Relaxed structures: BaPbTiSnO6

A uniaxial stress strained BaPbTiSnO6 along [001]. Positive strain is tensile. The atoms and the rest of the lattice relaxed, so that the only stress is the imposed one.

BaPbTiSnO6 (F-43m), unstable to distortion according to a learned potential, relaxed in LDA (VASP):
{"group": "F-43m", "cell": {"a": 7.979}, "sites": [["Ba", "4a", 0, 0, 0], ["O", "24g", 0.0064, 0.25, 0.25], ["Pb", "4b", 0, 0, 0.5], ["Sn", "4d", 0.25, 0.25, 0.75], ["Ti", "4c", 0.25, 0.25, 0.25]]}

BaPbTiSnO6 (F-43m), -2.4% uniaxial strain along [001], relaxed in PBE (Quantum ESPRESSO):
{"group": "I-4m2", "cell": {"a": 5.802, "c": 7.953}, "sites": [["Ba", "2c", 0, 0.5, 0.25], ["O", "4e", 0, 0, 0.2568], ["O", "8g", 0.2441, 0.2441, 0.5], ["Pb", "2d", 0, 0.5, 0.75], ["Sn", "2a", 0, 0, 0], ["Ti", "2b", 0, 0, 0.5]]}

BaPbTiSnO6 (F-43m), -2.4% uniaxial strain along [001], relaxed in LDA (VASP):
{"group": "I-4m2", "cell": {"a": 5.68, "c": 7.788}, "sites": [["Ba", "2b", 0, 0, 0.5], ["O", "4f", 0, 0.5, 0.0067], ["O", "8h", 0.2439, 0.2561, 0.25], ["Pb", "2a", 0, 0, 0], ["Sn", "2d", 0, 0.5, 0.75], ["Ti", "2c", 0, 0.5, 0.25]]}

BaPbTiSnO6 (F-43m), -1.2% uniaxial strain along [001], relaxed in PBE (Quantum ESPRESSO):
{"group": "I-4m2", "cell": {"a": 5.781, "c": 8.051}, "sites": [["Ba", "2c", 0, 0.5, 0.25], ["O", "4e", 0, 0, 0.2566], ["O", "8g", 0.2439, 0.2439, 0.5], ["Pb", "2d", 0, 0.5, 0.75], ["Sn", "2a", 0, 0, 0], ["Ti", "2b", 0, 0, 0.5]]}

BaPbTiSnO6 (F-43m), -1.2% uniaxial strain along [001], relaxed in LDA (VASP):
{"group": "I-4m2", "cell": {"a": 5.661, "c": 7.883}, "sites": [["Ba", "2b", 0, 0, 0.5], ["O", "4f", 0, 0.5, 0.0065], ["O", "8h", 0.2438, 0.2562, 0.25], ["Pb", "2a", 0, 0, 0], ["Sn", "2d", 0, 0.5, 0.75], ["Ti", "2c", 0, 0.5, 0.25]]}

BaPbTiSnO6 (F-43m), +1.2% uniaxial strain along [001], relaxed in PBE (Quantum ESPRESSO):
{"group": "I-4m2", "cell": {"a": 5.743, "c": 8.247}, "sites": [["Ba", "2c", 0, 0.5, 0.25], ["O", "4e", 0, 0, 0.2559], ["O", "8g", 0.2435, 0.2435, 0.5], ["Pb", "2d", 0, 0.5, 0.75], ["Sn", "2a", 0, 0, 0], ["Ti", "2b", 0, 0, 0.5]]}

BaPbTiSnO6 (F-43m), +1.2% uniaxial strain along [001], relaxed in LDA (VASP):
{"group": "I-4m2", "cell": {"a": 5.625, "c": 8.075}, "sites": [["Ba", "2c", 0, 0.5, 0.25], ["O", "4e", 0, 0, 0.2561], ["O", "8g", 0.2435, 0.2435, 0.5], ["Pb", "2d", 0, 0.5, 0.75], ["Sn", "2a", 0, 0, 0], ["Ti", "2b", 0, 0, 0.5]]}

BaPbTiSnO6 (F-43m), +2.4% uniaxial strain along [001], relaxed in PBE (Quantum ESPRESSO):
{"group": "I-4m2", "cell": {"a": 5.725, "c": 8.344}, "sites": [["Ba", "2c", 0, 0.5, 0.25], ["O", "4e", 0, 0, 0.2554], ["O", "8g", 0.2433, 0.2433, 0.5], ["Pb", "2d", 0, 0.5, 0.75], ["Sn", "2a", 0, 0, 0], ["Ti", "2b", 0, 0, 0.5]]}

BaPbTiSnO6 (F-43m), +2.4% uniaxial strain along [001], relaxed in LDA (VASP):
{"group": "I-4m2", "cell": {"a": 5.608, "c": 8.171}, "sites": [["Ba", "2c", 0, 0.5, 0.25], ["O", "4e", 0, 0, 0.2558], ["O", "8g", 0.2434, 0.2434, 0.5], ["Pb", "2d", 0, 0.5, 0.75], ["Sn", "2a", 0, 0, 0], ["Ti", "2b", 0, 0, 0.5]]}

BaPbTiSnO6 (F-43m), +2.4% uniaxial strain along [001], other dimensions held, relaxed in PBE (Quantum ESPRESSO):
{"group": "I-4m2", "cell": {"a": 5.762, "c": 8.344}, "sites": [["Ba", "2c", 0, 0.5, 0.25], ["O", "4e", 0, 0, 0.2556], ["O", "8g", 0.2433, 0.2433, 0.5], ["Pb", "2d", 0, 0.5, 0.75], ["Sn", "2a", 0, 0, 0], ["Ti", "2b", 0, 0, 0.5]]}

BaPbTiSnO6 (F-43m), +2.4% uniaxial strain along [001], other dimensions held, relaxed in LDA (VASP):
{"group": "I-4m2", "cell": {"a": 5.642, "c": 8.171}, "sites": [["Ba", "2c", 0, 0.5, 0.25], ["O", "4e", 0, 0, 0.2559], ["O", "8g", 0.2434, 0.2434, 0.5], ["Pb", "2d", 0, 0.5, 0.75], ["Sn", "2a", 0, 0, 0], ["Ti", "2b", 0, 0, 0.5]]}
